Monoclinic Pd2Au2Cu from first principles

The starting structure is a calculated one from the Alexandria database (agm003388230).

Structure relaxed by r2SCAN in our DFT code. Also run on that structure: TPSS (VASP). Relaxed separately: PBEsol (our DFT code) and the machine-learned potential PET-OMat-S.

Computing times, on virtual CPUs of a shared AMD EPYC server
Method | k-points | One run
r2SCAN (our DFT code) | 9×9×4 | 70 s on 2 CPUs
r2SCAN (VASP) | 9×9×4 | not given
PBEsol (our DFT code) | 9×9×4 | 81 s on 1 CPU
TPSS (VASP) | 9×9×4 | not given
HSE06 (our DFT code) | 9×9×4 | 87 s on 12 CPUs
HSE03 (our DFT code) | 9×9×4 | 66 s on 12 CPUs
PET-OMat-S | n/a | under 1 s on 1 CPU
One run is the wall time to compute the 10-atom cell from scratch, at fixed geometry with those k-points, plus any analysis of its bands, orbitals and charges, which differs between methods.

The density of states is a broadened average over interpolated bands, and can be 20% or more from the value at the Fermi level itself. A review of the runs doubts the density of states from r2SCAN (our DFT code), PBEsol (our DFT code) and TPSS (VASP), as the average over energy may be far from the value at the Fermi level itself, and can even change the other way.

The crystal is monoclinic (C2/m). Its primitive cell in extended XYZ format, in Å:
10
Lattice="4.4281 -1.9377 0.0017 4.4281 1.9377 0.0017 -0.062 0 8.936" pbc="T T T"
Cu 2.182 0 6.735
Cu 6.612 0 2.204
Pd 0.442 0 3.091
Pd 8.353 0 5.849
Pd 1.351 0 0.459
Pd 7.443 0 8.48
Au 3.06 0 3.997
Au 5.734 0 4.942
Au 3.962 0 1.348
Au 4.832 0 7.591

Property | Method and value
Formation energy (eV/atom) | r2SCAN gives −0.110, PBEsol gives −0.092, PET-OMat-S gives −0.108
Bulk modulus (GPa) | PBEsol gives 185, PET-OMat-S gives 146
Density of states within 0.4 eV of E_F (states/eV per atom) | r2SCAN gives 0.44, PBEsol gives 0.53, TPSS gives 0.51
Shear modulus (GPa) | PBEsol gives 46, PET-OMat-S gives 34

The hybrid HSE06 in our DFT code disagrees on the density of states within 0.4 eV of E_F, giving 0.25 states/eV per atom. The hybrid HSE03 in our DFT code disagrees on the density of states within 0.4 eV of E_F, giving 0.28 states/eV per atom.

At 0 K, PBEsol finds no imaginary vibration at the zone centre.